Mg4InGaP2N8 (Pm)

Mg4InGaP2N8 was built from Mg2InSbN4 (Pmn21) by replacing 50% of the In by Ga in an ordered pattern, then replacing Sb by P.

r2SCAN: meta-GGA DFT (our DFT code), gave the structure
HSE06: hybrid DFT (our DFT code), at the r2SCAN geometry
PBEsol: plane-wave DFT (our DFT code), relaxed for itself

Computing times, on virtual CPUs of a shared AMD EPYC server
Method | k-points | One run
r2SCAN (our DFT code) | 4×5×5 | 96 s on 1 CPU
PBEsol (our DFT code) | 4×5×5 | 57 s on 1 CPU
mBEEF (VASP) | 4×5×5 | not given
r2SCAN+D3(BJ)-ATM (our DFT code) | 4×5×5 | 52 s on 1 CPU
HSE06 (our DFT code) | 2×3×3 | 53 s on 1 CPU
DD-RSH-CAM (our DFT code) | 2×3×3 | 84 s on 1 CPU
HSE06+BSE (VASP) | 4×4×5 | not given
One run is the wall time to compute the 16-atom cell from scratch, at fixed geometry with those k-points, plus any analysis of its bands, orbitals and charges, which differs between methods. One run of DD-RSH-CAM (our DFT code) leaves out the run for its permittivity. The time of a method with +BSE in its name includes its semilocal bands and screening, but not the run whose gap it borrows.

The formation energy's elemental references include orthorhombic P.

The crystal is monoclinic (Pm). Its primitive cell in POSCAR format:
Mg4InGaP2N8
1.0
6.2949 0 0
0 5.651 0.0054
0 0.0049 5.1501
N Mg Ga In P
8 4 1 1 2
Direct
0 0.6043 0.8807
0.5 0.3907 0.4223
0 0.3434 0.3234
0.5 0.6901 0.828
0.2082 0.1789 0.901
0.2781 0.81 0.4016
0.7918 0.1789 0.901
0.7219 0.81 0.4016
0.2421 0.8286 0.9975
0.2474 0.1685 0.4988
0.7579 0.8286 0.9975
0.7526 0.1685 0.4988
0 0.6433 0.5009
0.5 0.352 0.0034
0 0.3317 0.0021
0.5 0.6724 0.5109

Property | Method and value
Band gap (eV) | r2SCAN gives 2.73, HSE06 gives 3.63, PBEsol gives 2.19
Formation energy (eV/atom) | r2SCAN gives −0.906, PBEsol gives −0.821
Volume per atom (Å³) | r2SCAN gives 11.45, PBEsol gives 11.47
Mean static permittivity | r2SCAN gives 9.0, PBEsol gives 9.5
Bulk modulus (GPa) | PBEsol gives 156
Harmonic-mean electron mass (m_e) | r2SCAN gives 0.305, PBEsol gives 0.298

In r2SCAN the gap is direct; the valence edge is mainly N p. Excitons were added by the Bethe-Salpeter equation (HSE06+BSE, in VASP), on r2SCAN bands moved rigidly to the gap of HSE06. The equation's k-mesh and limited bands can put its refractive index 5% off, or 10% near the absorption edge. HSE06's gap is often 1 to 3 eV too narrow in a wide-gap crystal, and about 1 eV in a thin film, which puts the excitons too low by as much, and an index up to 15% too high. In HSE06+BSE, the mean refractive index at 589 nm is 2.24.

At 0 K, r2SCAN finds no imaginary vibration at the zone centre.